GdRh2Ni8Si2 (P4/nmm)

The starting structure is that of TbNi10Si2 (P4/nmm), with Tb replaced by Gd, and the Ni on one of its sites replaced by Rh.

VASP relaxed the atoms and the lattice in PBE+U, with PBE PAW potentials (Si, Ni_pv, Rh_pv, Gd), a 520 eV cutoff, Gaussian smearing of 0.1 eV, U = 6 eV on Gd f and 3×3×6 k-points along the computed cell's own vectors. The spins are collinear and spin–orbit coupling is left out, so no moment has an orbital part. An atom's moment is the part within a sphere round it, so the atoms' moments needn't add up to the cell's. In a test, a search of spin orders like the one below ended with antiparallel spins for three in four known antiferromagnets, and with parallel ones for seven in eight ferromagnets.

Computing times, on virtual CPUs of a shared server
Method | k-points | Work | Runs | Total CPU time
PBE+U (VASP) | 3×3×6 | 1 cell of 26 atoms, relaxed | 4 | 12 h
A total includes any relaxation, mostly from another method's geometry, and further runs for band edges, spin states, other properties or references, whose cells and meshes can differ.

The PBE+U formation energy is against the pure elements, each relaxed by the same method, and has no fitted corrections. In a test on known compounds, such values lay typically 0.05 eV per atom from measured enthalpies, and over 0.18 in one case of ten. It doesn't show whether the crystal is stable against other compounds.

The crystal is tetragonal, P4/nmm (No. 129, origin choice 1), with a = 8.321 Å, c = 4.822 Å. These and the sites are of the conventional cell, and the computed one has 26 atoms.

Element | Site | Position | Spin moment in PBE+U (μB)
Si | 4e | 1/4, 1/4, 1/2 | 0.00
Ni | 8i | 0.2772, 0, 0.2940 | −0.04
Ni | 8i | 0, 0.1421, 0.2403 | −0.09
Rh | 4d | 1/4, 1/4, 0 | −0.06
Gd | 2c | 0, 1/2, 0.2056 | 6.89

Property | Method and value
Net spin moment of the 26-atom cell | PBE+U gives 13.21 μB
Formation energy | PBE+U gives −0.395 eV/atom
Volume | PBE+U gives 12.84 Å³ per atom

In PBE+U the state given has parallel spins, and no gap or one of under 0.1 eV. Its spins started with sizes of 1.5 μB on Ni and 7 μB on Gd. The crystal was first relaxed from a start with the spin of Gd opposed to those of the 3d metals, and two other patterns of signs were then tried at that geometry. The first state is the one given. The nearest other had antiparallel spins that cancel, and lay 3 meV per atom of Gd above it. So small a difference leaves the true order open. The relaxation kept the symmetry of the atoms and their starting spins. Any distortions of under 0.02 Å were then averaged out.